Relaxed structures: ZrNH

The H and N atoms of ZrNH were arranged in different patterns on the sites that they share. All patterns used one cell of 12 atoms with 8 of these sites, and the atoms and the lattice relaxed.

ZrNH (F-43m), relaxed in r2SCAN (VASP):
{"group": "F-43m", "cell": {"a": 5.008}, "sites": [["H", "4d", 0.25, 0.25, 0.75], ["N", "4c", 0.25, 0.25, 0.25], ["Zr", "4a", 0, 0, 0]]}

ZrNH (F-43m), relaxed in PBEsol (GPAW):
{"group": "F-43m", "cell": {"a": 4.965}, "sites": [["H", "4d", 0.25, 0.25, 0.75], ["N", "4c", 0.25, 0.25, 0.25], ["Zr", "4a", 0, 0, 0]]}

ZrNH (F-43m), relaxed in OFR2 (VASP):
{"group": "F-43m", "cell": {"a": 4.989}, "sites": [["H", "4d", 0.25, 0.25, 0.75], ["N", "4c", 0.25, 0.25, 0.25], ["Zr", "4a", 0, 0, 0]]}

ZrNH (P42/mmc), relaxed in r2SCAN (VASP):
{"group": "P4_2/mmc", "cell": {"a": 3.451, "c": 5.317}, "sites": [["H", "2f", 0.5, 0.5, 0.25], ["N", "2e", 0, 0, 0.25], ["Zr", "2c", 0, 0.5, 0]]}

ZrNH (P42/mmc), relaxed in PBEsol (GPAW):
{"group": "P4_2/mmc", "cell": {"a": 3.412, "c": 5.289}, "sites": [["H", "2f", 0.5, 0.5, 0.25], ["N", "2e", 0, 0, 0.25], ["Zr", "2c", 0, 0.5, 0]]}

ZrNH (P42/mmc), relaxed in OFR2 (VASP):
{"group": "P4_2/mmc", "cell": {"a": 3.437, "c": 5.299}, "sites": [["H", "2f", 0.5, 0.5, 0.25], ["N", "2e", 0, 0, 0.25], ["Zr", "2c", 0, 0.5, 0]]}

ZrNH (P4222), unstable to distortion according to a learned potential, relaxed in r2SCAN (VASP):
{"group": "P4_222", "cell": {"a": 5.136, "c": 5.074}, "sites": [["H", "2a", 0, 0, 0], ["H", "2d", 0, 0.5, 0.5], ["N", "2b", 0.5, 0.5, 0], ["N", "2c", 0, 0.5, 0], ["Zr", "4n", 0.2732, 0.2732, 0.25]]}

ZrNH (P4222), unstable to distortion according to a learned potential, relaxed in PBEsol (GPAW):
{"group": "P4_222", "cell": {"a": 5.085, "c": 5.026}, "sites": [["H", "2a", 0, 0, 0], ["H", "2d", 0, 0.5, 0.5], ["N", "2b", 0.5, 0.5, 0], ["N", "2c", 0, 0.5, 0], ["Zr", "4n", 0.2723, 0.2723, 0.25]]}

ZrNH (P4222), unstable to distortion according to a learned potential, relaxed in OFR2 (VASP):
{"group": "P4_222", "cell": {"a": 5.11, "c": 5.055}, "sites": [["H", "2a", 0, 0, 0], ["H", "2d", 0, 0.5, 0.5], ["N", "2b", 0.5, 0.5, 0], ["N", "2c", 0, 0.5, 0], ["Zr", "4n", 0.2721, 0.2721, 0.25]]}

ZrNH (P4/nmm), relaxed in r2SCAN (VASP):
{"group": "P4/nmm", "origin": 2, "cell": {"a": 3.725, "c": 5.047}, "sites": [["H", "2a", 0.25, 0.75, 0], ["N", "2b", 0.25, 0.75, 0.5], ["Zr", "2c", 0.25, 0.25, 0.3011]]}

ZrNH (P4/nmm), relaxed in PBEsol (GPAW):
{"group": "P4/nmm", "origin": 2, "cell": {"a": 3.699, "c": 4.955}, "sites": [["H", "2a", 0.25, 0.75, 0], ["N", "2b", 0.25, 0.75, 0.5], ["Zr", "2c", 0.25, 0.25, 0.2995]]}

ZrNH (P4/nmm), relaxed in OFR2 (VASP):
{"group": "P4/nmm", "origin": 2, "cell": {"a": 3.713, "c": 4.997}, "sites": [["H", "2a", 0.25, 0.75, 0], ["N", "2b", 0.25, 0.75, 0.5], ["Zr", "2c", 0.25, 0.25, 0.2991]]}
